Relaxed structures: Sr6InAl

Films of Sr6InAl with (100) faces were cut to different thicknesses. Each has the bulk's composition, and bare surfaces. Indices refer to the conventional cell of the ordered crystal (I4/mmm). On the tetragonal axes of the simpler crystal in which Al and In aren't told apart, (100) is of the type {110}. The in-plane lattice was held at the bulk's, and all atoms relaxed.

Sr6InAl (I4/mmm), relaxed in PBEsol:
{"group": "I4/mmm", "cell": {"a": 5.7, "c": 20.351}, "sites": [["Al", "2b", 0, 0, 0.5], ["In", "2a", 0, 0, 0], ["Sr", "4e", 0, 0, 0.2503], ["Sr", "8g", 0, 0.5, 0.0933]]}

The (100) surface of Sr6InAl (I4/mmm), 5.7 Å film, relaxed in r2SCAN:
16
Lattice="20.9518 0 0 0 5.7978 0 0 0 15.8502" pbc="T T F"
Sr 8.447 0 6.433
Sr 12.505 0 6.433
Sr 5.221 2.899 6.443
Sr 15.731 2.899 6.443
Sr 2.005 0 6.481
Sr 18.947 0 6.481
In 10.476 2.899 6.662
Al 0 2.899 6.805
Al 10.476 0 9.046
In 0 0 9.188
Sr 5.255 0 9.407
Sr 15.697 0 9.407
Sr 2.029 2.899 9.417
Sr 8.471 2.899 9.369
Sr 12.481 2.899 9.369
Sr 18.922 2.899 9.417

The (100) surface of Sr6InAl (I4/mmm), 5.7 Å film, relaxed in PBEsol:
16
Lattice="20.3507 0 0 0 5.7004 0 0 0 15.8502" pbc="T T F"
Sr 1.967 0 6.493
Sr 8.182 0 6.45
Sr 12.168 0 6.45
Sr 18.384 0 6.493
Sr 5.07 2.85 6.464
Sr 15.281 2.85 6.464
In 10.175 2.85 6.699
Al 0 2.85 6.841
Al 10.175 0 9.009
In 0 0 9.151
Sr 5.105 0 9.386
Sr 15.245 0 9.386
Sr 1.993 2.85 9.4
Sr 8.209 2.85 9.357
Sr 12.142 2.85 9.357
Sr 18.358 2.85 9.4

The (100) surface of Sr6InAl (I4/mmm), 8.6 Å film, relaxed in r2SCAN:
24
Lattice="20.9518 0 0 0 5.7978 0 0 0 18.7004" pbc="T T F"
Sr 5.234 2.899 6.324
Sr 15.717 2.899 6.324
Sr 1.909 0 6.456
Sr 8.553 0 6.502
Sr 12.399 0 6.502
Sr 19.043 0 6.456
In 10.476 2.899 6.549
Al 0 2.899 6.602
In 0 0 9.35
Sr 5.23 0 9.35
Al 10.476 0 9.35
Sr 15.722 0 9.35
Sr 1.986 2.899 9.35
Sr 8.495 2.899 9.35
Sr 12.457 2.899 9.35
Sr 18.966 2.899 9.35
Al 0 2.899 12.098
Sr 1.909 0 12.244
Sr 8.553 0 12.198
Sr 12.399 0 12.198
Sr 19.043 0 12.244
In 10.476 2.899 12.152
Sr 5.234 2.899 12.376
Sr 15.717 2.899 12.376

The (100) surface of Sr6InAl (I4/mmm), 8.6 Å film, relaxed in PBEsol:
24
Lattice="20.3507 0 0 0 5.7004 0 0 0 18.7004" pbc="T T F"
Sr 5.083 2.85 6.379
Sr 15.267 2.85 6.379
Sr 1.879 0 6.5
Sr 8.283 0 6.546
Sr 12.068 0 6.546
Sr 18.472 0 6.5
In 10.175 2.85 6.619
Al 0 2.85 6.682
In 0 0 9.35
Sr 5.081 0 9.35
Al 10.175 0 9.35
Sr 15.269 0 9.35
Sr 1.977 2.85 9.35
Sr 8.207 2.85 9.35
Sr 12.144 2.85 9.35
Sr 18.373 2.85 9.35
Al 0 2.85 12.018
In 10.175 2.85 12.082
Sr 1.879 0 12.201
Sr 8.283 0 12.154
Sr 12.068 0 12.154
Sr 18.472 0 12.201
Sr 5.083 2.85 12.321
Sr 15.267 2.85 12.321

The (100) surface of Sr6InAl (I4/mmm), 11.4 Å film, relaxed in r2SCAN:
32
Lattice="20.9518 0 0 0 5.7978 0 0 0 21.5506" pbc="T T F"
Sr 5.226 2.899 6.329
Sr 15.726 2.899 6.329
Sr 1.957 0 6.436
Sr 8.503 0 6.449
Sr 12.449 0 6.449
Sr 18.995 0 6.436
In 10.476 2.899 6.598
Al 0 2.899 6.695
In 0 0 9.22
Al 10.476 0 9.186
Sr 5.232 0 9.271
Sr 15.72 0 9.271
Sr 1.974 2.899 9.396
Sr 8.505 2.899 9.359
Sr 12.447 2.899 9.359
Sr 18.977 2.899 9.396
Sr 1.971 0 12.191
Sr 8.502 0 12.155
Sr 12.45 0 12.155
Sr 18.98 0 12.191
Sr 5.244 2.899 12.28
In 10.476 2.899 12.331
Sr 15.708 2.899 12.28
Al 0 2.899 12.365
Al 10.476 0 14.856
In 0 0 14.952
Sr 1.973 2.899 15.102
Sr 8.519 2.899 15.115
Sr 12.433 2.899 15.115
Sr 18.979 2.899 15.102
Sr 5.25 0 15.221
Sr 15.702 0 15.221

The (100) surface of Sr6InAl (I4/mmm), 11.4 Å film, relaxed in PBEsol:
32
Lattice="20.3507 0 0 0 5.7004 0 0 0 21.5506" pbc="T T F"
Sr 5.072 2.85 6.391
Sr 15.278 2.85 6.391
Sr 1.916 0 6.497
Sr 8.24 0 6.513
Sr 12.11 0 6.513
Sr 18.435 0 6.497
In 10.175 2.85 6.678
Al 0 2.85 6.783
Al 10.175 0 9.224
In 0 0 9.257
Sr 5.081 0 9.291
Sr 15.269 0 9.291
Sr 1.96 2.85 9.421
Sr 8.219 2.85 9.382
Sr 12.132 2.85 9.382
Sr 18.391 2.85 9.421
Sr 8.215 0 12.13
Sr 12.135 0 12.13
Sr 1.957 0 12.169
Sr 18.394 0 12.169
Al 0 2.85 12.327
Sr 5.094 2.85 12.259
In 10.175 2.85 12.294
Sr 15.257 2.85 12.259
Al 10.175 0 14.767
In 0 0 14.873
Sr 1.935 2.85 15.037
Sr 18.416 2.85 15.037
Sr 8.259 2.85 15.053
Sr 12.091 2.85 15.053
Sr 5.103 0 15.159
Sr 15.248 0 15.159

The (100) surface of Sr6InAl (I4/mmm), 14.3 Å film, relaxed in r2SCAN:
40
Lattice="20.9518 0 0 0 5.7978 0 0 0 24.4008" pbc="T T F"
Sr 5.234 2.899 6.308
Sr 15.718 2.899 6.308
Sr 1.927 0 6.393
Sr 8.537 0 6.434
Sr 12.415 0 6.434
Sr 19.024 0 6.393
In 10.476 2.899 6.517
Al 0 2.899 6.576
In 0 0 9.244
Al 10.476 0 9.248
Sr 5.235 0 9.255
Sr 15.717 0 9.255
Sr 1.958 2.899 9.333
Sr 8.52 2.899 9.329
Sr 12.432 2.899 9.329
Sr 18.994 2.899 9.333
Sr 1.896 0 12.2
Sr 8.575 0 12.2
Sr 12.377 0 12.2
Sr 19.055 0 12.2
Al 0 2.899 12.2
Sr 5.236 2.899 12.2
In 10.476 2.899 12.2
Sr 15.716 2.899 12.2
Sr 5.235 0 15.145
Sr 15.717 0 15.145
Sr 1.958 2.899 15.068
Sr 8.52 2.899 15.072
Sr 12.432 2.899 15.072
Sr 18.994 2.899 15.068
In 0 0 15.157
Al 10.476 0 15.153
Al 0 2.899 17.825
In 10.476 2.899 17.884
Sr 1.927 0 18.007
Sr 8.537 0 17.966
Sr 12.415 0 17.966
Sr 19.024 0 18.007
Sr 5.234 2.899 18.093
Sr 15.718 2.899 18.093

The (100) surface of Sr6InAl (I4/mmm), 14.3 Å film, relaxed in PBEsol:
40
Lattice="20.3507 0 0 0 5.7004 0 0 0 24.4008" pbc="T T F"
Sr 5.081 2.85 6.419
Sr 15.27 2.85 6.419
Sr 1.898 0 6.485
Sr 8.265 0 6.53
Sr 12.086 0 6.53
Sr 18.453 0 6.485
In 10.175 2.85 6.635
Al 0 2.85 6.706
In 0 0 9.292
Sr 5.084 0 9.312
Al 10.175 0 9.299
Sr 15.266 0 9.312
Sr 1.943 2.85 9.387
Sr 8.235 2.85 9.379
Sr 12.116 2.85 9.379
Sr 18.408 2.85 9.387
Sr 1.876 0 12.2
Sr 8.293 0 12.2
Sr 12.058 0 12.2
Sr 18.475 0 12.2
Al 0 2.85 12.2
Sr 5.085 2.85 12.2
In 10.175 2.85 12.2
Sr 15.266 2.85 12.2
Sr 1.943 2.85 15.014
Sr 8.235 2.85 15.021
Sr 12.116 2.85 15.021
Sr 18.408 2.85 15.014
In 0 0 15.109
Sr 5.084 0 15.089
Al 10.175 0 15.102
Sr 15.266 0 15.089
Al 0 2.85 17.695
In 10.175 2.85 17.765
Sr 1.898 0 17.915
Sr 8.265 0 17.87
Sr 12.086 0 17.87
Sr 18.453 0 17.915
Sr 5.081 2.85 17.982
Sr 15.27 2.85 17.982
